Li2TlGaTe4 (I-4)

This crystal was modelled from Li2TlGaSe4 (I-4) by replacing Se by Te.

How was it computed?
Structure relaxed by r2SCAN in our DFT code. Also run on that structure: G0W0@PBEsol (VASP). Relaxed separately: PBEsol (our DFT code) and the machine-learned potential PET-OMAD-S+D3(BJ).

Computing times, on virtual CPUs of a shared AMD EPYC server
Method | k-points | One run
r2SCAN (our DFT code) | 6×6×6 | 2.4 min on 1 CPU
PBEsol (our DFT code) | 6×6×6 | 74 s on 1 CPU
r2SCAN+D4 (our DFT code) | 6×6×6 | 62 s on 1 CPU
HISS (our DFT code) | 4×4×4 | 85 s on 2 CPUs
HSE06 (our DFT code) | 4×4×4 | 71 s on 2 CPUs
G0W0@PBEsol (VASP) | 3×3×3 | not given
evGW0@r2SCAN (VASP) | 3×3×3 | not given
PET-OMAD-S+D3(BJ) | n/a | under 1 s on 1 CPU
One run is the wall time to compute the 8-atom cell from scratch, at fixed geometry with those k-points, plus any analysis of its bands, orbitals and charges, which differs between methods.

The G0W0@PBEsol k-mesh misses a band edge, which was reached by a step of 0.16 eV along the r2SCAN bands. Spin-orbit coupling is left out of the properties listed below, though the crystal holds Te and Tl.

Where are the atoms?
Tetragonal, I-4 (No. 82), with a = 6.441 Å, c = 12.440 Å
Li 2a (0, 0, 0), 2d (1/2, 0, 1/4)
Ga 2c (0, 1/2, 1/4)
Te 8g (0.231, 0.251, 0.1325)
Tl 2b (0, 0, 1/2)

Li has 4 Te at 2.75 to 2.79 Å; Tl has 4 Te at 2.88 Å; Ga has 4 Te at 2.63 Å.

What does the calculation predict?
Band gap (eV): r2SCAN gives 1.24, G0W0@PBEsol gives 1.72, PBEsol gives 0.99
Formation energy (eV/atom): r2SCAN gives −0.650, PBEsol gives −0.490, PET-OMAD-S+D3(BJ) gives −0.430
Volume per atom (Å³): r2SCAN gives 32.25, PBEsol gives 31.31, PET-OMAD-S+D3(BJ) gives 29.66
Mean static permittivity: r2SCAN gives 11.6
Bulk modulus (GPa): PBEsol gives 26, PET-OMAD-S+D3(BJ) gives 31
Harmonic-mean hole mass (m_e): r2SCAN gives 0.41, PBEsol gives 0.36
Mean electronic permittivity: r2SCAN gives 7.74

In r2SCAN the gap is indirect; the valence edge is mainly Te p; the conduction edge is mainly Te p and Tl s. The self-consistent evGW0@r2SCAN in the program VASP gives a band gap of 2.03 eV.

What is known of its stability?
At 0 K, r2SCAN finds no imaginary vibration at the zone centre.